Relaxed structures: BP

Biaxial strain was applied to BP in the (0001) plane. Positive strain is tensile. The atoms and the rest of the lattice relaxed, so that the only stress is the imposed one.

BP (P63mc), -0.5% biaxial strain in the (0001) plane, relaxed in r2SCAN (VASP):
{"group": "P6_3mc", "cell": {"a": 3.172, "c": 5.292}, "sites": [["B", "2b", "1/3", "2/3", 0.0006], ["P", "2b", "1/3", "2/3", 0.3744]]}

BP (P63mc), +0.5% biaxial strain in the (0001) plane, relaxed in r2SCAN (VASP):
{"group": "P6_3mc", "cell": {"a": 3.204, "c": 5.288}, "sites": [["B", "2b", "1/3", "2/3", 0.0002], ["P", "2b", "1/3", "2/3", 0.3748]]}

BP (P63mc), +1% biaxial strain in the (0001) plane, relaxed in r2SCAN (VASP):
{"group": "P6_3mc", "cell": {"a": 3.22, "c": 5.286}, "sites": [["B", "2b", "1/3", "2/3", 0], ["P", "2b", "1/3", "2/3", 0.375]]}

BP (P63mc), +1% biaxial strain in the (0001) plane, other dimensions held, relaxed in r2SCAN (VASP):
{"group": "P6_3mc", "cell": {"a": 3.22, "c": 5.29}, "sites": [["B", "2b", "1/3", "2/3", 0], ["P", "2b", "1/3", "2/3", 0.375]]}
